Relaxed structures: ZrAs

In ZrAs, every As atom was replaced by P or Bi. Each began in the structure of ZrAs, and the atoms and the lattice relaxed within its symmetry.

ZrAs (P63/mmc), relaxed in LDA (VASP):
{"group": "P6_3/mmc", "cell": {"a": 3.763, "c": 12.763}, "sites": [["As", "2a", 0, 0, 0], ["As", "2d", "1/3", "2/3", 0.75], ["Zr", "4f", "1/3", "2/3", 0.1164]]}

ZrP (P63/mmc), relaxed in PBEsol (our DFT code):
{"group": "P6_3/mmc", "cell": {"a": 3.661, "c": 12.488}, "sites": [["P", "2a", 0, 0, 0], ["P", "2d", "1/3", "2/3", 0.75], ["Zr", "4f", "1/3", "2/3", 0.1157]]}

ZrBi (P63/mmc), unstable to distortion according to a learned potential, relaxed in PBEsol (our DFT code):
{"group": "P6_3/mmc", "cell": {"a": 4.179, "c": 13.726}, "sites": [["Bi", "2a", 0, 0, 0], ["Bi", "2d", "1/3", "2/3", 0.75], ["Zr", "4f", "1/3", "2/3", 0.1183]]}

ZrBi (P63/mmc), unstable to distortion according to a learned potential, relaxed in LDA (VASP):
{"group": "P6_3/mmc", "cell": {"a": 4.152, "c": 13.635}, "sites": [["Bi", "2a", 0, 0, 0], ["Bi", "2d", "1/3", "2/3", 0.75], ["Zr", "4f", "1/3", "2/3", 0.1183]]}

ZrBi (P63/mmc), unstable to distortion according to a learned potential, relaxed in r2SCAN (our DFT code):
{"group": "P6_3/mmc", "cell": {"a": 4.238, "c": 13.792}, "sites": [["Bi", "2a", 0, 0, 0], ["Bi", "2d", "1/3", "2/3", 0.75], ["Zr", "4f", "1/3", "2/3", 0.1188]]}

ZrP (P63/mmc), held on the lattice of ZrAs, relaxed in PBEsol (our DFT code):
{"group": "P6_3/mmc", "cell": {"a": 3.782, "c": 12.828}, "sites": [["P", "2a", 0, 0, 0], ["P", "2d", "1/3", "2/3", 0.75], ["Zr", "4f", "1/3", "2/3", 0.1153]]}

ZrP (P63/mmc), held on the lattice of ZrAs, relaxed in LDA (CP2K):
{"group": "P6_3/mmc", "cell": {"a": 3.759, "c": 12.723}, "sites": [["P", "2a", 0, 0, 0], ["P", "2d", "1/3", "2/3", 0.75], ["Zr", "4f", "1/3", "2/3", 0.1152]]}
